Relaxed structures: TlInSe2

Films of TlInSe2 with (101) faces were cut to different thicknesses. Each has the bulk's composition, and bare surfaces. The in-plane lattice was held at the bulk's, and all atoms relaxed.

TlInSe2 (I4/mcm), relaxed in PBE (CP2K):
{"group": "I4/mcm", "cell": {"a": 8.303, "c": 6.996}, "sites": [["In", "4b", 0, 0.5, 0.25], ["Se", "8h", 0.1706, 0.3294, 0], ["Tl", "4a", 0, 0, 0.25]]}

The (101) surface of TlInSe2 (I4/mcm), 5.2 Å film, relaxed in PBEsol (VASP):
8
Lattice="6.5961 0 0 -1.76 6.357 0 0 0 16.3552" pbc="T T F"
Tl -0.008 5.104 6.086
Se 3.244 5.02 6.172
Se -0.563 2.63 8.103
In 4.82 0.304 8.189
In 3.536 3.375 8.166
Se 2.323 1.049 8.252
Se 3.352 5.016 10.183
Tl 0.008 4.933 10.269

The (101) surface of TlInSe2 (I4/mcm), 5.2 Å film, relaxed in PBE (CP2K):
8
Lattice="6.8343 0.0174 0 -1.8068 6.5912 0 0 0 16.3552" pbc="T T F"
Tl 0.053 5.844 6.058
Se 3.208 5.267 6.18
Se -0.654 2.65 7.84
In 3.686 3.511 8.086
In 4.982 0.328 8.269
Se 2.487 1.172 8.516
Se 3.653 5.164 10.175
Tl -0.027 4.569 10.297

The (101) surface of TlInSe2 (I4/mcm), 7.8 Å film, relaxed in PBEsol (VASP):
12
Lattice="6.5961 0 0 -1.76 6.357 0 0 0 18.9473" pbc="T T F"
Se 2.334 4.99 6.421
Tl -1.307 5.806 6.712
Se 5.814 2.295 7.318
In 3.323 2.955 7.329
Se 2.399 1.362 9.159
In 4.972 1.057 9.474
Tl 0.865 4.329 9.474
Se 4.192 5.016 9.788
Se 5.941 2.199 11.63
In -1.115 6.331 11.618
Tl 2.868 2.63 12.235
Se 1.111 5.921 12.526

The (101) surface of TlInSe2 (I4/mcm), 7.8 Å film, relaxed in PBE (CP2K):
12
Lattice="6.8343 0.0174 0 -1.8068 6.5912 0 0 0 18.9473" pbc="T T F"
Se 2.438 5.025 6.254
Tl -1.517 6.071 6.449
Se 6.019 2.418 7.257
In 3.478 3.018 7.255
Se 2.604 1.472 9.179
In 5.22 1.196 9.474
Tl 0.959 4.562 9.474
Se 4.378 5.34 9.768
Se 6.185 2.292 11.69
In -1.201 6.577 11.692
Tl 3.075 2.578 12.498
Se 1.011 6.111 12.693

The (101) surface of TlInSe2 (I4/mcm), 10.4 Å film, relaxed in PBEsol (VASP):
16
Lattice="6.5961 0 0 -1.76 6.357 0 0 0 21.5394" pbc="T T F"
Se 2.359 5.084 6.47
Tl -1.289 5.958 6.653
Se 5.894 2.44 7.345
In 3.39 3.078 7.408
Se 2.437 1.372 9.084
In 5.026 1.122 9.446
Tl 0.858 4.448 9.398
Se 4.272 5.121 9.834
Se 5.845 2.238 11.706
Tl 2.662 2.911 12.141
In -1.506 6.236 12.094
Se 1.083 5.986 12.456
In 0.13 4.28 14.131
Se 4.222 4.919 14.194
Tl 4.809 1.4 14.887
Se 1.161 2.275 15.07

The (101) surface of TlInSe2 (I4/mcm), 10.4 Å film, relaxed in PBE (CP2K):
16
Lattice="6.8343 0.0174 0 -1.8068 6.5912 0 0 0 21.5394" pbc="T T F"
Se 2.474 5.039 6.16
Tl -1.538 6.182 6.342
In 3.547 3.088 7.25
Se 6.09 2.496 7.272
Se 2.631 1.49 9.077
Tl 0.902 4.717 9.209
In 5.254 1.251 9.48
Se 4.387 5.393 9.758
Se 6.114 2.269 11.781
In -1.588 6.393 12.06
Tl 2.765 2.927 12.33
Se 1.035 6.154 12.463
In 0.12 4.556 14.29
Se 4.411 5.166 14.267
Tl 5.204 1.462 15.197
Se 1.193 2.605 15.379
